Computed properties of Au3Cd2In3Te8 (P-4)

Au3Cd2In3Te8 was derived from Ag3Cd2In3Te8 (P-4) by replacing Ag by Au.

Method
The geometry is from PBE (420 eV cutoff) under symmetry constraints. Values from the machine-learned potential PET-MAD-S 1.6 follow a separate relaxation.

Computing times, on virtual CPUs of a shared Intel Xeon (Granite Rapids) server
Method | k-points | One run
PBE | 4×4×2 | 4.3 min on 1 CPU
B3LYP+D3(BJ)-ATM | 2×2×1 | 5.8 min on 2 CPUs
PET-MAD-S 1.6 | n/a | under 1 s on 1 CPU
One run is the wall time to compute the 16-atom cell from scratch, at fixed geometry with those k-points, plus any analysis of its bands, orbitals and charges, which differs between methods.

Structure
data_Au3Cd2In3Te8
_symmetry_space_group_name_H-M 'P-4'
_symmetry_Int_Tables_number 81
_cell_length_a 6.543
_cell_length_b 6.543
_cell_length_c 13.056
_cell_angle_alpha 90
_cell_angle_beta 90
_cell_angle_gamma 90
loop_
_atom_site_label
_atom_site_fract_x
_atom_site_fract_y
_atom_site_fract_z
Au1 0.5 0 0.2468
Au2 0 0 0
Cd1 0.5 0.5 0.5
Cd2 0 0 0.5
In1 0 0.5 0.2474
In2 0.5 0.5 0
Te1 0.2556 0.2434 0.3704
Te2 0.7507 0.2357 0.1237

Cd has 4 Te at 2.86 to 2.87 Å; In has 4 Te at 2.86 to 2.88 Å.

Stability
At 0 K, PBE finds no imaginary vibration at the zone centre, though PET-MAD-S 1.6 finds a vibration that is very soft or unstable.

Properties
Property | Method and value
Formation energy (eV/atom) | PBE gives −0.288, PET-MAD-S 1.6 gives −0.365
Volume per atom (Å³) | PBE gives 34.93, PET-MAD-S 1.6 gives 33.73
Bulk modulus (GPa) | PBE gives 40

It has no band gap in PBE.